Relaxed structures: Ga2Al2N3As

In Ga2Al2N3As, every Ga atom was replaced by B or In. Each began in the structure of Ga2Al2N3As, and the atoms and the lattice relaxed within its symmetry.

Ga2Al2N3As (Cmm2), relaxed in r2SCAN+D4 (our DFT code):
{"group": "Cmm2", "cell": {"a": 6.653, "b": 6.763, "c": 4.715}, "sites": [["Al", "4e", 0, 0.2771, 0.5265], ["As", "2a", 0, 0, 0.2555], ["Ga", "4d", 0.227, 0.5, 0.9757], ["N", "2b", 0, 0.5, 0.2662], ["N", "4c", 0.25, 0.25, 0.7369]]}

Ga2Al2N3As (Cmm2), relaxed in MS1 (VASP):
{"group": "Cmm2", "cell": {"a": 6.685, "b": 6.823, "c": 4.744}, "sites": [["Al", "4e", 0, 0.277, 0.5276], ["As", "2a", 0, 0, 0.253], ["Ga", "4d", 0.2252, 0.5, 0.9751], ["N", "2b", 0, 0.5, 0.27], ["N", "4c", 0.25, 0.25, 0.7358]]}

Ga2Al2N3As (Cmm2), relaxed in HISS (our DFT code):
{"group": "Cmm2", "cell": {"a": 6.639, "b": 6.734, "c": 4.705}, "sites": [["Al", "4e", 0, 0.2769, 0.526], ["As", "2a", 0, 0, 0.2554], ["Ga", "4d", 0.2275, 0.5, 0.976], ["N", "2b", 0, 0.5, 0.2634], ["N", "4c", 0.25, 0.25, 0.7386]]}

Ga2Al2N3As (Cmm2), relaxed in LDA (CP2K):
{"group": "Cmm2", "cell": {"a": 6.623, "b": 6.746, "c": 4.691}, "sites": [["Al", "4e", 0, 0.2778, 0.5267], ["As", "2a", 0, 0, 0.2574], ["Ga", "4d", 0.2267, 0.5, 0.9748], ["N", "2b", 0, 0.5, 0.2666], ["N", "4c", 0.25, 0.25, 0.7365]]}

B2Al2N3As (Cmm2), unstable to distortion according to a learned potential, relaxed in PBEsol (our DFT code):
{"group": "Cmm2", "cell": {"a": 5.98, "b": 6.056, "c": 4.52}, "sites": [["Al", "4d", 0.2261, 0.5, 0.4617], ["As", "2a", 0, 0, 0.7932], ["B", "4e", 0, 0.282, 0.0162], ["N", "2b", 0, 0.5, 0.8178], ["N", "4c", 0.25, 0.25, 0.2166]]}

B2Al2N3As (Cmm2), unstable to distortion according to a learned potential, relaxed in r2SCAN+D4 (our DFT code):
{"group": "Cmm2", "cell": {"a": 6.043, "b": 6.069, "c": 4.47}, "sites": [["Al", "4e", 0, 0.2732, 0.5345], ["As", "2a", 0, 0, 0.2094], ["B", "4d", 0.2191, 0.5, 0.9877], ["N", "2b", 0, 0.5, 0.1893], ["N", "4c", 0.25, 0.25, 0.7785]]}

B2Al2N3As (Cmm2), unstable to distortion according to a learned potential, relaxed in MS1 (VASP):
{"group": "Cmm2", "cell": {"a": 6.063, "b": 6.096, "c": 4.498}, "sites": [["Al", "4e", 0, 0.2742, 0.536], ["As", "2a", 0, 0, 0.2097], ["B", "4d", 0.2189, 0.5, 0.9871], ["N", "2b", 0, 0.5, 0.1863], ["N", "4c", 0.25, 0.25, 0.7789]]}

B2Al2N3As (Cmm2), unstable to distortion according to a learned potential, relaxed in HISS (our DFT code):
{"group": "Cmm2", "cell": {"a": 6.018, "b": 6.032, "c": 4.445}, "sites": [["Al", "4e", 0, 0.2726, 0.5342], ["As", "2a", 0, 0, 0.2084], ["B", "4d", 0.2193, 0.5, 0.9868], ["N", "2b", 0, 0.5, 0.1904], ["N", "4c", 0.25, 0.25, 0.7796]]}

B2Al2N3As (Cmm2), unstable to distortion according to a learned potential, relaxed in HSE06 (our DFT code):
{"group": "Cmm2", "cell": {"a": 6.04, "b": 6.051, "c": 4.475}, "sites": [["Al", "4e", 0, 0.2726, 0.5346], ["As", "2a", 0, 0, 0.208], ["B", "4d", 0.2188, 0.5, 0.9869], ["N", "2b", 0, 0.5, 0.1882], ["N", "4c", 0.25, 0.25, 0.7803]]}

B2Al2N3As (Cmm2), unstable to distortion according to a learned potential, relaxed in LDA (CP2K):
{"group": "Cmm2", "cell": {"a": 5.936, "b": 6.006, "c": 4.47}, "sites": [["Al", "4d", 0.226, 0.5, 0.463], ["As", "2a", 0, 0, 0.792], ["B", "4e", 0, 0.2812, 0.0165], ["N", "2b", 0, 0.5, 0.8142], ["N", "4c", 0.25, 0.25, 0.2174]]}

In2Al2N3As (Cmm2), relaxed in r2SCAN (our DFT code):
{"group": "Cmm2", "cell": {"a": 6.836, "b": 7.18, "c": 5.022}, "sites": [["Al", "4e", 0, 0.2812, 0.5224], ["As", "2a", 0, 0, 0.2872], ["In", "4d", 0.2305, 0.5, 0.9695], ["N", "2b", 0, 0.5, 0.3042], ["N", "4c", 0.25, 0.25, 0.7124]]}

In2Al2N3As (Cmm2), relaxed in PBEsol (our DFT code):
{"group": "Cmm2", "cell": {"a": 6.81, "b": 7.197, "c": 5.009}, "sites": [["Al", "4e", 0, 0.2827, 0.5231], ["As", "2a", 0, 0, 0.2903], ["In", "4d", 0.2309, 0.5, 0.9679], ["N", "2b", 0, 0.5, 0.3017], ["N", "4c", 0.25, 0.25, 0.7129]]}

In2Al2N3As (Cmm2), relaxed in r2SCAN+D4 (our DFT code):
{"group": "Cmm2", "cell": {"a": 6.817, "b": 7.162, "c": 5.005}, "sites": [["Al", "4e", 0, 0.2812, 0.5224], ["As", "2a", 0, 0, 0.2875], ["In", "4d", 0.2304, 0.5, 0.9695], ["N", "2b", 0, 0.5, 0.3038], ["N", "4c", 0.25, 0.25, 0.7125]]}

In2Al2N3As (Cmm2), relaxed in MS1 (VASP):
{"group": "Cmm2", "cell": {"a": 6.827, "b": 7.222, "c": 5.045}, "sites": [["Al", "4e", 0, 0.2821, 0.5237], ["As", "2a", 0, 0, 0.2878], ["In", "4d", 0.2303, 0.5, 0.9679], ["N", "2b", 0, 0.5, 0.3072], ["N", "4c", 0.25, 0.25, 0.7109]]}

In2Al2N3As (Cmm2), relaxed in HSE06 (our DFT code):
{"group": "Cmm2", "cell": {"a": 6.833, "b": 7.174, "c": 5.004}, "sites": [["Al", "4e", 0, 0.2818, 0.522], ["As", "2a", 0, 0, 0.2888], ["In", "4d", 0.2319, 0.5, 0.9693], ["N", "2b", 0, 0.5, 0.3007], ["N", "4c", 0.25, 0.25, 0.7139]]}

In2Al2N3As (Cmm2), relaxed in LDA (CP2K):
{"group": "Cmm2", "cell": {"a": 6.764, "b": 7.147, "c": 4.976}, "sites": [["Al", "4e", 0, 0.2823, 0.5229], ["As", "2a", 0, 0, 0.2906], ["In", "4d", 0.2304, 0.5, 0.9682], ["N", "2b", 0, 0.5, 0.303], ["N", "4c", 0.25, 0.25, 0.712]]}

In2Al2N3As (Cmm2), held on the lattice of Ga2Al2N3As, relaxed in r2SCAN (our DFT code):
{"group": "Cmm2", "cell": {"a": 6.673, "b": 6.785, "c": 4.731}, "sites": [["Al", "4e", 0, 0.2792, 0.5274], ["As", "2a", 0, 0, 0.2808], ["In", "4d", 0.2244, 0.5, 0.9726], ["N", "2b", 0, 0.5, 0.3022], ["N", "4c", 0.25, 0.25, 0.7085]]}

In2Al2N3As (Cmm2), held on the lattice of Ga2Al2N3As, relaxed in PBEsol (our DFT code):
{"group": "Cmm2", "cell": {"a": 6.675, "b": 6.79, "c": 4.726}, "sites": [["Al", "4e", 0, 0.2804, 0.5282], ["As", "2a", 0, 0, 0.2829], ["In", "4d", 0.2251, 0.5, 0.9721], ["N", "2b", 0, 0.5, 0.2993], ["N", "4c", 0.25, 0.25, 0.7086]]}

In2Al2N3As (Cmm2), held on the lattice of Ga2Al2N3As, relaxed in r2SCAN+D4 (our DFT code):
{"group": "Cmm2", "cell": {"a": 6.653, "b": 6.763, "c": 4.715}, "sites": [["Al", "4e", 0, 0.2792, 0.5276], ["As", "2a", 0, 0, 0.2807], ["In", "4d", 0.2242, 0.5, 0.9726], ["N", "2b", 0, 0.5, 0.3022], ["N", "4c", 0.25, 0.25, 0.7084]]}

In2Al2N3As (Cmm2), held on the lattice of Ga2Al2N3As, relaxed in MS1 (VASP):
{"group": "Cmm2", "cell": {"a": 6.685, "b": 6.822, "c": 4.746}, "sites": [["Al", "4e", 0, 0.2796, 0.5286], ["As", "2a", 0, 0, 0.2802], ["In", "4d", 0.2237, 0.5, 0.9722], ["N", "2b", 0, 0.5, 0.3048], ["N", "4c", 0.25, 0.25, 0.7067]]}

In2Al2N3As (Cmm2), held on the lattice of Ga2Al2N3As, relaxed in HSE06 (our DFT code):
{"group": "Cmm2", "cell": {"a": 6.673, "b": 6.781, "c": 4.731}, "sites": [["Al", "4e", 0, 0.28, 0.5268], ["As", "2a", 0, 0, 0.283], ["In", "4d", 0.2262, 0.5, 0.9727], ["N", "2b", 0, 0.5, 0.2987], ["N", "4c", 0.25, 0.25, 0.7097]]}

In2Al2N3As (Cmm2), held on the lattice of Ga2Al2N3As, relaxed in LDA (CP2K):
{"group": "Cmm2", "cell": {"a": 6.625, "b": 6.746, "c": 4.692}, "sites": [["Al", "4e", 0, 0.2805, 0.5278], ["As", "2a", 0, 0, 0.2851], ["In", "4d", 0.2252, 0.5, 0.9721], ["N", "2b", 0, 0.5, 0.3011], ["N", "4c", 0.25, 0.25, 0.707]]}
